Relaxed structures from a DFT study of Zr on Cd's site in CdSe (P63mc)

They can include metastable forms and reference structures, such as a clean host or a free molecule. Learned potentials proposed many of the starting structures, and made any amorphous part.

A periodic cell (Cd23Se24Zr, charge +2), relaxed in r2SCAN+rVV10:
48
Lattice="8.6326 0 -7.0431 -4.3163 7.476 -7.0431 4.3163 7.476 7.0431" pbc="T T T"
Cd 2.105 8.684 -10.553
Se 4.307 4.981 -7.923
Se 2.161 8.725 -7.933
Se 6.472 8.736 -7.927
Cd 4.25 2.527 -7.004
Cd 2.156 6.235 -7.027
Cd 6.398 6.27 -7.019
Cd 0.065 10.014 -7.019
Cd 4.313 9.973 -7.021
Cd 8.639 9.962 -7.023
Cd 6.479 13.626 -7.02
Se 8.641 2.484 -4.507
Se 4.316 2.505 -4.374
Se -2.168 6.223 -4.376
Se 2.157 6.244 -4.385
Se 6.469 6.232 -4.402
Se 0.008 9.972 -4.4
Se 4.318 9.971 -4.392
Se 8.623 9.96 -4.38
Se 6.479 13.701 -4.402
Cd 0.012 4.981 -3.599
Cd 4.309 5.006 -3.522
Cd 8.619 5.046 -3.504
Cd -2.082 8.69 -3.502
Cd 2.169 8.732 -3.514
Cd 6.463 8.725 -3.517
Cd 8.623 12.447 -3.518
Cd 0.019 12.455 -3.517
Cd 4.324 12.453 -3.515
Se -0.001 4.914 -0.85
Se 4.318 4.989 -0.886
Se 8.626 4.983 -0.886
Se 2.15 8.711 -0.872
Se 6.482 8.709 -0.874
Se 0.003 12.451 -0.88
Se 4.325 12.47 -0.874
Se 2.091 1.282 -0.842
Se 10.844 8.757 -0.843
Zr -0.006 2.496 -0.018
Cd 6.47 6.23 0.018
Cd 2.225 6.262 0.042
Cd 4.319 9.967 -0.019
Cd 2.158 13.627 0.036
Se 4.318 9.96 2.642
Se 2.166 6.212 2.669
Se 6.483 6.219 2.66
Cd 2.152 8.721 3.447
Cd 6.473 8.709 3.45

A periodic cell (Cd23Se24Zr, charge +1, atomic moments summing to 0.7 μB), relaxed in r2SCAN+rVV10:
48
Lattice="8.6326 0 -7.0431 -4.3163 7.476 -7.0431 4.3163 7.476 7.0431" pbc="T T T"
Cd 2.148 8.694 -10.545
Se 4.301 4.975 -7.912
Se 2.174 8.719 -7.916
Se 6.466 8.733 -7.924
Cd 4.264 2.499 -7.003
Cd 2.156 6.234 -7.023
Cd 6.411 6.263 -7.027
Cd 0.058 9.988 -7.021
Cd 4.317 9.975 -7.023
Cd 8.63 9.958 -7.022
Cd 6.463 13.66 -7.031
Se 4.327 2.499 -4.363
Se 8.637 2.49 -4.437
Se -2.165 6.222 -4.377
Se 2.166 6.243 -4.385
Se 6.476 6.229 -4.396
Se 0.009 9.974 -4.387
Se 4.319 9.971 -4.388
Se 8.623 9.964 -4.381
Se 6.478 13.703 -4.401
Cd 0.017 4.991 -3.561
Cd 4.316 4.998 -3.51
Cd 8.632 5.017 -3.508
Cd -2.112 8.701 -3.507
Cd 2.168 8.729 -3.51
Cd 6.466 8.719 -3.513
Cd 0.019 12.456 -3.503
Cd 4.33 12.454 -3.509
Cd 8.623 12.452 -3.508
Se -0.025 4.978 -0.873
Se 4.313 4.985 -0.869
Se 8.616 4.986 -0.877
Se 2.143 8.71 -0.865
Se 6.467 8.709 -0.871
Se 10.781 8.744 -0.87
Se -0.008 12.45 -0.864
Se 4.323 12.46 -0.866
Se 2.177 1.235 -0.845
Zr 0.015 2.484 -0.039
Cd 2.195 6.246 0.035
Cd 6.462 6.232 0.024
Cd 4.312 9.96 -0.011
Cd 2.159 13.642 0.029
Se 4.318 9.967 2.649
Se 2.17 6.219 2.667
Se 6.486 6.225 2.668
Cd 2.151 8.721 3.481
Cd 6.481 8.718 3.483

A periodic cell (Cd47Se48Zr, charge +2), relaxed in r2SCAN+rVV10:
96
Lattice="0 0 14.0861 12.9489 7.476 0 0 14.9521 0" pbc="T T T"
Cd 4.397 2.538 0.034
Cd 6.478 6.233 0.02
Cd 2.235 6.275 0.04
Cd 4.315 9.968 0.008
Cd 8.557 10.013 0.041
Cd 2.156 13.614 0.041
Cd 6.469 13.706 0.021
Cd 10.707 13.75 0.036
Cd 8.631 17.444 0.005
Cd 12.946 17.439 0.02
Cd 10.793 21.091 0.036
Se 0.003 2.491 2.531
Se 4.317 9.967 2.645
Se 8.635 17.443 2.643
Se 4.322 2.504 2.655
Se 2.167 6.224 2.66
Se 6.479 6.232 2.654
Se 0.001 9.962 2.654
Se 8.633 9.98 2.66
Se 2.15 13.699 2.66
Se 6.47 13.709 2.655
Se 10.778 13.702 2.657
Se 10.802 21.173 2.656
Cd 2.162 8.734 3.542
Cd 6.461 8.718 3.542
Cd 4.326 12.449 3.543
Cd 6.49 16.195 3.542
Cd 10.788 16.21 3.542
Cd 8.623 19.926 3.54
Cd 4.335 4.995 3.556
Cd 10.724 8.68 3.551
Cd 0.001 12.437 3.556
Cd 8.612 12.472 3.558
Cd 12.945 12.54 3.553
Cd 2.235 16.159 3.554
Se 2.151 1.25 6.172
Se 0 4.971 6.171
Se 4.317 4.981 6.188
Se 2.159 8.718 6.177
Se 6.476 8.722 6.177
Se 10.8 8.725 6.17
Se 0 12.459 6.189
Se 4.315 12.459 6.178
Se 8.634 12.459 6.19
Se 6.473 16.198 6.177
Se 10.791 16.193 6.177
Se 8.636 19.936 6.175
Cd 0.001 2.489 7.045
Cd 2.164 6.233 7.039
Cd 6.48 6.231 7.042
Cd 0.001 9.961 7.042
Cd 4.317 9.966 7.046
Cd 8.628 9.968 7.04
Cd 2.161 13.698 7.041
Cd 6.471 13.707 7.043
Cd 10.788 13.709 7.045
Cd 4.324 17.444 7.046
Cd 8.633 17.443 7.042
Cd 10.79 21.175 7.043
Se 0.002 2.49 9.706
Se 2.166 6.235 9.695
Se 6.48 6.231 9.684
Se 0.001 9.961 9.684
Se 4.317 9.966 9.691
Se 8.625 9.969 9.696
Se 2.162 13.695 9.697
Se 6.472 13.707 9.685
Se 10.789 13.707 9.7
Se 4.323 17.444 9.7
Se 8.634 17.442 9.687
Se 10.791 21.174 9.698
Cd 0.005 5.002 10.476
Cd 4.33 4.99 10.537
Cd 10.772 8.712 10.474
Cd 0 12.442 10.536
Cd 8.621 12.466 10.537
Cd 2.175 16.183 10.477
Cd 6.487 16.192 10.55
Cd 10.79 16.208 10.548
Cd 8.623 19.927 10.549
Cd 2.159 8.733 10.553
Cd 6.464 8.714 10.552
Cd 4.328 12.451 10.551
Se 2.098 1.278 13.243
Se 4.317 4.986 13.189
Se 8.629 4.992 13.2
Se 2.147 8.722 13.203
Se 6.48 8.718 13.202
Se 10.856 8.76 13.239
Se 12.947 12.388 13.242
Se 0.001 12.456 13.188
Se 4.317 12.467 13.202
Se 8.627 12.46 13.188
Se 6.47 16.187 13.2
Se 10.797 16.194 13.199
Zr 0.003 2.492 14.063

A periodic cell (Cd47Se48Zr, charge +1, atomic moments summing to 0.7 μB), relaxed in r2SCAN+rVV10:
96
Lattice="0 0 14.0861 12.9489 7.476 0 0 14.9521 0" pbc="T T T"
Cd 6.468 6.228 0.012
Cd 2.194 6.256 0.022
Cd 4.318 9.954 0.008
Cd 8.591 9.979 0.028
Cd 2.167 13.62 0.032
Cd 6.467 13.701 0.015
Cd 10.717 13.755 0.027
Cd 12.942 17.441 0.013
Cd 4.373 17.462 0.017
Cd 8.629 17.455 0.005
Cd 10.782 21.143 0.015
Se 0.015 2.497 2.577
Se 6.48 6.231 2.65
Se 4.321 9.967 2.647
Se 8.638 17.445 2.645
Se 10.798 21.183 2.648
Se 2.172 6.233 2.654
Se 0.001 9.965 2.651
Se 8.643 9.967 2.659
Se 2.157 13.701 2.667
Se 6.474 13.704 2.653
Se 10.789 13.702 2.662
Se 4.332 17.45 2.65
Cd 0.012 5.02 3.541
Cd 4.332 4.989 3.539
Cd 2.163 8.733 3.532
Cd 6.474 8.719 3.531
Cd 10.785 8.709 3.537
Cd 4.324 12.452 3.537
Cd 8.625 12.461 3.539
Cd 2.205 16.186 3.54
Cd 6.491 16.192 3.533
Cd 10.791 16.202 3.533
Cd 8.633 19.933 3.528
Cd 12.947 19.924 3.539
Se 2.154 1.25 6.172
Se 0.002 4.975 6.172
Se 4.319 4.982 6.177
Se 2.162 8.72 6.171
Se 6.476 8.721 6.169
Se 10.802 8.725 6.173
Se 0.004 12.458 6.177
Se 4.318 12.459 6.176
Se 8.636 12.462 6.177
Se 6.476 16.198 6.172
Se 10.793 16.195 6.173
Se 8.636 19.936 6.166
Cd 2.163 6.231 7.038
Cd 6.481 6.23 7.04
Cd 0.003 9.964 7.041
Cd 4.319 9.966 7.044
Cd 8.631 9.968 7.031
Cd 2.161 13.702 7.041
Cd 6.476 13.706 7.042
Cd 10.791 13.708 7.044
Cd 4.322 17.443 7.042
Cd 8.636 17.445 7.038
Cd 10.793 21.177 7.035
Cd 0.004 2.491 7.056
Se 0.002 2.492 9.712
Se 2.168 6.235 9.69
Se 6.478 6.231 9.684
Se 0.003 9.966 9.684
Se 4.316 9.967 9.689
Se 8.62 9.973 9.679
Se 2.162 13.701 9.692
Se 6.475 13.707 9.686
Se 10.79 13.708 9.695
Se 4.324 17.445 9.694
Se 8.633 17.444 9.683
Se 10.791 21.17 9.682
Cd 0.009 5.003 10.519
Cd 10.765 8.709 10.505
Cd 2.175 16.191 10.518
Cd 4.327 4.989 10.55
Cd 2.16 8.73 10.559
Cd 6.469 8.72 10.556
Cd 0.001 12.451 10.551
Cd 4.325 12.454 10.556
Cd 8.627 12.463 10.554
Cd 6.485 16.194 10.555
Cd 10.791 16.207 10.551
Cd 8.629 19.931 10.552
Se 4.309 4.98 13.199
Se 8.624 4.994 13.201
Se 2.149 8.721 13.207
Se 6.478 8.711 13.203
Se 10.817 8.743 13.193
Se 4.326 12.442 13.204
Se 8.618 12.452 13.202
Se 12.911 12.473 13.229
Se 2.165 16.158 13.232
Se 6.481 16.188 13.204
Se 10.784 16.213 13.199
Se 12.94 19.928 13.201
Zr 0.031 2.501 14.025

A periodic cell (Cd23Se24Zr, charge +2), relaxed in HSE06:
48
Lattice="8.6326 0 -7.0431 -4.3163 7.476 -7.0431 4.3163 7.476 7.0431" pbc="T T T"
Cd 2.101 8.677 -10.553
Se 4.307 4.981 -7.921
Se 2.16 8.722 -7.933
Se 6.469 8.732 -7.932
Cd 4.239 2.532 -7.002
Cd 2.154 6.233 -7.028
Cd 6.392 6.273 -7.021
Cd 0.069 10.014 -7.019
Cd 4.312 9.97 -7.023
Cd 8.634 9.96 -7.023
Cd 6.474 13.615 -7.021
Se 8.64 2.488 -4.517
Se 4.32 2.508 -4.374
Se -2.166 6.224 -4.373
Se 2.159 6.248 -4.385
Se 6.468 6.234 -4.405
Se 0.011 9.976 -4.402
Se 4.32 9.973 -4.394
Se 8.627 9.962 -4.38
Se 6.483 13.703 -4.404
Cd 0.016 4.983 -3.605
Cd 4.311 5.009 -3.521
Cd 8.619 5.057 -3.508
Cd -2.075 8.691 -3.506
Cd 2.173 8.735 -3.512
Cd 6.465 8.727 -3.516
Cd 8.623 12.445 -3.516
Cd 0.025 12.456 -3.513
Cd 4.329 12.452 -3.513
Se 4.315 4.987 -0.882
Se 8.621 4.98 -0.89
Se 2.144 8.711 -0.867
Se 6.481 8.707 -0.872
Se 0 12.45 -0.875
Se 4.319 12.471 -0.869
Se 2.081 1.284 -0.839
Se -0.004 4.9 -0.843
Se 10.85 8.76 -0.841
Zr -0.008 2.489 -0.022
Cd 6.47 6.228 0.019
Cd 2.229 6.264 0.044
Cd 4.316 9.964 -0.023
Cd 2.155 13.617 0.041
Se 4.319 9.964 2.644
Se 2.17 6.216 2.671
Se 6.488 6.222 2.662
Cd 2.154 8.725 3.44
Cd 6.476 8.711 3.442

A periodic cell (Cd23Se24Zr, charge +1, net moment 1 μB), relaxed in HSE06:
48
Lattice="8.6326 0 -7.0431 -4.3163 7.476 -7.0431 4.3163 7.476 7.0431" pbc="T T T"
Cd 2.153 8.706 -10.553
Se 4.298 4.975 -7.915
Se 2.16 8.716 -7.92
Se 6.454 8.738 -7.931
Cd 4.272 2.5 -7.013
Cd 2.148 6.228 -7.03
Cd 6.409 6.268 -7.03
Cd 0.04 9.986 -7.031
Cd 4.304 9.978 -7.027
Cd 8.62 9.959 -7.035
Cd 6.463 13.667 -7.032
Se 8.64 2.491 -4.458
Se 4.327 2.497 -4.375
Se -2.161 6.228 -4.371
Se 2.162 6.243 -4.388
Se 6.478 6.232 -4.398
Se 0.017 9.977 -4.398
Se 4.321 9.974 -4.391
Se 8.622 9.968 -4.394
Se 6.481 13.71 -4.401
Cd 0.016 4.989 -3.558
Cd 4.318 4.998 -3.525
Cd 8.639 5.017 -3.516
Cd -2.107 8.716 -3.515
Cd 2.173 8.73 -3.51
Cd 6.469 8.723 -3.516
Cd 0.019 12.46 -3.51
Cd 4.33 12.459 -3.514
Cd 8.625 12.452 -3.513
Se -0.034 4.977 -0.859
Se 4.309 4.98 -0.882
Se 8.619 4.986 -0.885
Se 2.143 8.713 -0.866
Se 6.473 8.707 -0.872
Se 10.807 8.743 -0.882
Se 4.319 12.449 -0.87
Se -0.01 12.452 -0.87
Se 2.148 1.22 -0.845
Zr 0.019 2.496 -0.051
Cd 2.19 6.243 0.018
Cd 6.462 6.225 0.016
Cd 4.316 9.954 -0.005
Cd 2.16 13.632 0.034
Se 2.172 6.221 2.653
Se 6.486 6.228 2.66
Se 4.32 9.966 2.654
Cd 2.145 8.721 3.474
Cd 6.484 8.719 3.488

A periodic cell (Cd23Se24Zr, charge +2), relaxed in DD-RSH-CAM:
48
Lattice="8.6326 0 -7.0431 -4.3163 7.476 -7.0431 4.3163 7.476 7.0431" pbc="T T T"
Cd 2.105 8.68 -10.555
Se 4.309 4.98 -7.921
Se 2.16 8.722 -7.935
Se 6.469 8.732 -7.934
Cd 4.243 2.53 -7.003
Cd 2.156 6.233 -7.028
Cd 6.396 6.272 -7.023
Cd 0.066 10.011 -7.02
Cd 4.312 9.97 -7.023
Cd 8.632 9.961 -7.023
Cd 6.474 13.619 -7.022
Se 8.64 2.489 -4.533
Se 4.321 2.508 -4.373
Se -2.166 6.225 -4.373
Se 2.157 6.247 -4.384
Se 6.47 6.232 -4.406
Se 0.009 9.976 -4.403
Se 4.32 9.973 -4.393
Se 8.628 9.961 -4.38
Se 6.484 13.704 -4.405
Cd 0.015 4.983 -3.601
Cd 4.311 5.009 -3.521
Cd 8.619 5.053 -3.511
Cd -2.079 8.693 -3.509
Cd 2.172 8.736 -3.511
Cd 6.465 8.725 -3.516
Cd 8.623 12.445 -3.516
Cd 0.025 12.455 -3.513
Cd 4.329 12.453 -3.513
Se 4.313 4.986 -0.882
Se 8.622 4.979 -0.891
Se 2.143 8.71 -0.866
Se 6.483 8.707 -0.87
Se 0 12.452 -0.874
Se 4.318 12.472 -0.868
Se 2.07 1.29 -0.834
Se -0.004 4.887 -0.838
Se 10.862 8.767 -0.836
Zr -0.008 2.488 -0.024
Cd 6.47 6.226 0.019
Cd 2.226 6.261 0.044
Cd 4.316 9.964 -0.023
Cd 2.154 13.622 0.041
Se 4.319 9.964 2.647
Se 2.169 6.215 2.672
Se 6.488 6.223 2.663
Cd 2.155 8.724 3.444
Cd 6.476 8.711 3.446

A periodic cell (Cd23Se24Zr, charge +1, net moment 1 μB), relaxed in DD-RSH-CAM:
48
Lattice="8.6326 0 -7.0431 -4.3163 7.476 -7.0431 4.3163 7.476 7.0431" pbc="T T T"
Cd 2.153 8.706 -10.553
Se 4.298 4.975 -7.915
Se 2.16 8.716 -7.92
Se 6.454 8.738 -7.931
Cd 4.272 2.5 -7.013
Cd 2.148 6.228 -7.03
Cd 6.409 6.268 -7.03
Cd 0.04 9.986 -7.031
Cd 4.304 9.978 -7.027
Cd 8.62 9.959 -7.035
Cd 6.463 13.667 -7.032
Se 8.64 2.491 -4.458
Se 4.327 2.497 -4.375
Se -2.161 6.228 -4.371
Se 2.162 6.243 -4.388
Se 6.478 6.232 -4.398
Se 0.017 9.977 -4.398
Se 4.321 9.974 -4.391
Se 8.622 9.968 -4.394
Se 6.481 13.71 -4.401
Cd 0.016 4.989 -3.558
Cd 4.318 4.998 -3.525
Cd 8.639 5.017 -3.516
Cd -2.107 8.716 -3.515
Cd 2.173 8.73 -3.51
Cd 6.469 8.723 -3.516
Cd 0.019 12.46 -3.51
Cd 4.33 12.459 -3.514
Cd 8.625 12.452 -3.513
Se -0.034 4.977 -0.859
Se 4.309 4.98 -0.882
Se 8.619 4.986 -0.885
Se 2.143 8.713 -0.866
Se 6.473 8.707 -0.872
Se 10.807 8.743 -0.882
Se 4.319 12.449 -0.87
Se -0.01 12.452 -0.87
Se 2.148 1.22 -0.845
Zr 0.019 2.496 -0.051
Cd 2.19 6.243 0.018
Cd 6.462 6.225 0.016
Cd 4.316 9.954 -0.005
Cd 2.16 13.632 0.034
Se 2.172 6.221 2.653
Se 6.486 6.228 2.66
Se 4.32 9.966 2.654
Cd 2.145 8.721 3.474
Cd 6.484 8.719 3.488
